Relaxed structures: Ca2LaZn2Ga2

Films of Ca2LaZn2Ga2 with (11-20) faces were cut to different thicknesses. Each has the bulk's composition, and bare surfaces. Indices refer to the conventional cell of the ordered crystal (R-3m). The in-plane lattice was held at the bulk's, and all atoms relaxed.

Ca2LaZn2Ga2 (R-3m), relaxed in PBEsol:
{"group": "R-3m", "cell": {"a": 4.416, "c": 31.1}, "sites": [["Ca", "6c", 0, 0, 0.1208], ["Ga", "6c", 0, 0, 0.2694], ["La", "3a", 0, 0, 0], ["Zn", "6c", 0, 0, 0.3959]]}

The (11-20) surface of Ca2LaZn2Ga2 (R-3m), 4.4 Å film, relaxed in r2SCAN:
14
Lattice="11.0719 0.106 0 -1.8414 7.4435 0 0 0 15.2109" pbc="T T F"
Zn 8.856 0.707 6.531
Ca 6.41 2.824 6.529
Ca 2.821 4.726 6.529
Zn 0.374 6.843 6.531
Ga 1.681 1.82 6.575
La -0.921 3.722 6.588
Ga 7.549 5.729 6.575
La 0 0 8.623
Ga 8.47 2.008 8.636
Ga 0.76 5.542 8.636
Ca 3.742 1.004 8.682
Zn 1.295 3.121 8.68
Zn 7.935 4.428 8.68
Ca 5.489 6.546 8.682

The (11-20) surface of Ca2LaZn2Ga2 (R-3m), 4.4 Å film, relaxed in PBEsol:
14
Lattice="10.6822 0.0167 0 -1.8365 7.4237 0 0 0 15.2109" pbc="T T F"
Zn 8.564 0.653 6.523
Ca 6.135 2.736 6.505
Ca 2.71 4.704 6.505
Zn 0.282 6.787 6.523
Ga 1.618 1.793 6.564
La -0.918 3.712 6.586
Ga 7.228 5.648 6.564
La 0 0 8.624
Ga 8.146 1.936 8.647
Ga 0.7 5.504 8.647
Ca 3.629 0.992 8.706
Zn 1.2 3.075 8.688
Zn 7.646 4.365 8.688
Ca 5.217 6.448 8.706

The (11-20) surface of Ca2LaZn2Ga2 (R-3m), 6.6 Å film, relaxed in r2SCAN:
21
Lattice="11.0719 0.106 0 -1.8414 7.4435 0 0 0 17.4218" pbc="T T F"
Ga 1.625 1.797 6.448
La -0.921 3.722 6.39
Ga 7.606 5.752 6.448
Zn 8.922 0.771 6.497
Zn 0.309 6.779 6.497
Ca 6.496 2.856 6.612
Ca 2.734 4.693 6.612
La 0 0 8.711
Ca 3.665 0.943 8.711
Ga 8.623 2.109 8.711
Zn 1.123 2.944 8.711
Zn 8.107 4.606 8.711
Ga 0.607 5.44 8.711
Ca 5.565 6.607 8.711
Ca 6.496 2.856 10.81
Ca 2.734 4.693 10.81
Zn 8.922 0.771 10.925
Zn 0.309 6.779 10.925
Ga 1.625 1.797 10.974
La -0.921 3.722 11.032
Ga 7.606 5.752 10.974

The (11-20) surface of Ca2LaZn2Ga2 (R-3m), 6.6 Å film, relaxed in PBEsol:
21
Lattice="10.6822 0.0167 0 -1.8365 7.4237 0 0 0 17.4218" pbc="T T F"
La -0.918 3.712 6.273
Ga 1.432 1.721 6.422
Ga 7.414 5.719 6.422
Zn 8.73 0.77 6.466
Zn 0.116 6.67 6.466
Ca 6.29 2.816 6.717
Ca 2.556 4.624 6.717
La 0 0 8.711
Ca 3.476 0.848 8.711
Ga 8.534 2.133 8.711
Zn 0.857 2.854 8.711
Zn 7.988 4.586 8.711
Ga 0.311 5.308 8.711
Ca 5.37 6.592 8.711
Ca 6.29 2.816 10.704
Ca 2.556 4.624 10.704
Zn 8.73 0.77 10.956
Ga 1.432 1.721 11
Ga 7.414 5.719 11
Zn 0.116 6.67 10.956
La -0.918 3.712 11.149

The (11-20) surface of Ca2LaZn2Ga2 (R-3m), 8.8 Å film, relaxed in r2SCAN:
28
Lattice="11.0719 0.106 0 -1.8414 7.4435 0 0 0 19.6328" pbc="T T F"
Ga 1.973 2.01 6.446
Ga 7.257 5.539 6.446
La -0.921 3.722 6.544
Zn 8.68 0.518 6.602
Ca 6.262 2.688 6.596
Ca 2.969 4.861 6.596
Zn 0.551 7.032 6.602
Ga 8.575 2.091 8.615
Ga 0.655 5.458 8.615
La 0 0 8.675
Zn 1.277 2.951 8.712
Zn 7.954 4.599 8.712
Ca 3.743 0.953 8.907
Ca 5.487 6.597 8.907
Ca 6.408 2.875 10.726
Ca 2.823 4.674 10.726
Zn 8.874 0.877 10.92
Zn 0.356 6.672 10.92
Ga 1.576 1.737 11.017
La -0.921 3.722 10.957
Ga 7.655 5.813 11.017
Ca 3.889 1.14 13.037
Zn 1.472 3.31 13.031
Zn 7.759 4.239 13.031
Ca 5.341 6.41 13.037
La 0 0 13.088
Ga 8.178 1.817 13.187
Ga 1.053 5.732 13.187

The (11-20) surface of Ca2LaZn2Ga2 (R-3m), 8.8 Å film, relaxed in PBEsol:
28
Lattice="10.6822 0.0167 0 -1.8365 7.4237 0 0 0 19.6328" pbc="T T F"
Ga 1.943 1.99 6.473
La -0.918 3.712 6.482
Ga 6.902 5.45 6.473
Zn 8.357 0.487 6.568
Ca 5.964 2.58 6.616
Ca 2.882 4.861 6.616
Zn 0.489 6.953 6.568
La 0 0 8.585
Ga 8.341 2.054 8.636
Ga 0.505 5.386 8.636
Zn 1.084 2.892 8.712
Zn 7.762 4.548 8.712
Ca 3.591 0.864 8.95
Ca 5.255 6.577 8.95
Ca 6.173 2.865 10.683
Ca 2.672 4.575 10.683
Zn 8.68 0.836 10.921
Zn 0.165 6.604 10.921
Ga 1.423 1.674 10.996
La -0.918 3.712 11.048
Ga 7.422 5.766 10.996
Ca 3.8 1.149 13.017
Ca 5.045 6.291 13.017
Zn 1.407 3.241 13.065
Zn 7.439 4.199 13.065
La 0 0 13.151
Ga 7.821 1.738 13.16
Ga 1.025 5.702 13.16

The (11-20) surface of Ca2LaZn2Ga2 (R-3m), 11.1 Å film, relaxed in r2SCAN (doubtful: the cells may differ in a second way, such as a distortion that only some of them made, so their differences needn't come from the stated change):
35
Lattice="11.0719 0.106 0 -1.8414 7.4435 0 0 0 21.8437" pbc="T T F"
Ga 1.179 1.651 6.546
Ca 6.594 3.095 6.505
Ca 2.637 4.454 6.505
Ga 8.051 5.898 6.546
Zn 9.579 0.874 6.705
Zn -0.348 6.676 6.705
La -0.921 3.722 6.793
Ca 3.654 0.86 8.254
Ca 5.577 6.69 8.254
Ga 8.41 2.105 8.773
Ga 0.82 5.445 8.773
Zn 1.407 2.951 8.852
Zn 7.823 4.599 8.852
La 0 0 9.303
Zn 8.436 0.739 10.922
Ga 2.442 1.923 10.922
Ca 6.05 2.634 10.922
La -0.921 3.722 10.922
Ca 3.181 4.916 10.922
Ga 6.788 5.627 10.922
Zn 0.794 6.811 10.922
La 0 0 12.54
Zn 1.407 2.951 12.991
Zn 7.823 4.599 12.991
Ga 8.41 2.105 13.07
Ga 0.82 5.445 13.07
Ca 3.654 0.86 13.59
Ca 5.577 6.69 13.59
Zn 9.579 0.874 15.139
La -0.921 3.722 15.051
Zn -0.348 6.676 15.139
Ga 1.179 1.651 15.298
Ca 6.594 3.095 15.338
Ca 2.637 4.454 15.338
Ga 8.051 5.898 15.298

The (11-20) surface of Ca2LaZn2Ga2 (R-3m), 11.1 Å film, relaxed in PBEsol (doubtful: the cells may differ in a second way, such as a distortion that only some of them made, so their differences needn't come from the stated change):
35
Lattice="10.6822 0.0167 0 -1.8365 7.4237 0 0 0 21.8437" pbc="T T F"
Ga 1.151 1.639 6.538
Ca 6.337 2.981 6.472
Ca 2.509 4.459 6.472
Ga 7.695 5.801 6.538
Zn 9.204 0.798 6.696
Zn -0.358 6.643 6.696
La -0.918 3.712 6.854
Ca 3.57 0.866 8.278
Ca 5.276 6.575 8.278
Ga 8.06 2.001 8.782
Zn 1.356 2.939 8.847
Zn 7.49 4.502 8.847
Ga 0.785 5.439 8.782
La 0 0 9.301
Zn 8.09 0.646 10.922
Ga 2.345 1.907 10.922
Ca 5.766 2.56 10.922
La -0.918 3.712 10.922
Ca 3.08 4.88 10.922
Ga 6.501 5.533 10.922
Zn 0.756 6.794 10.922
La 0 0 12.542
Zn 1.356 2.939 12.997
Zn 7.49 4.502 12.997
Ga 8.06 2.001 13.062
Ga 0.785 5.439 13.062
Ca 3.57 0.866 13.565
Ca 5.276 6.575 13.565
La -0.918 3.712 14.99
Zn 9.204 0.798 15.147
Zn -0.358 6.643 15.147
Ga 1.151 1.639 15.306
Ga 7.695 5.801 15.306
Ca 6.337 2.981 15.372
Ca 2.509 4.459 15.372
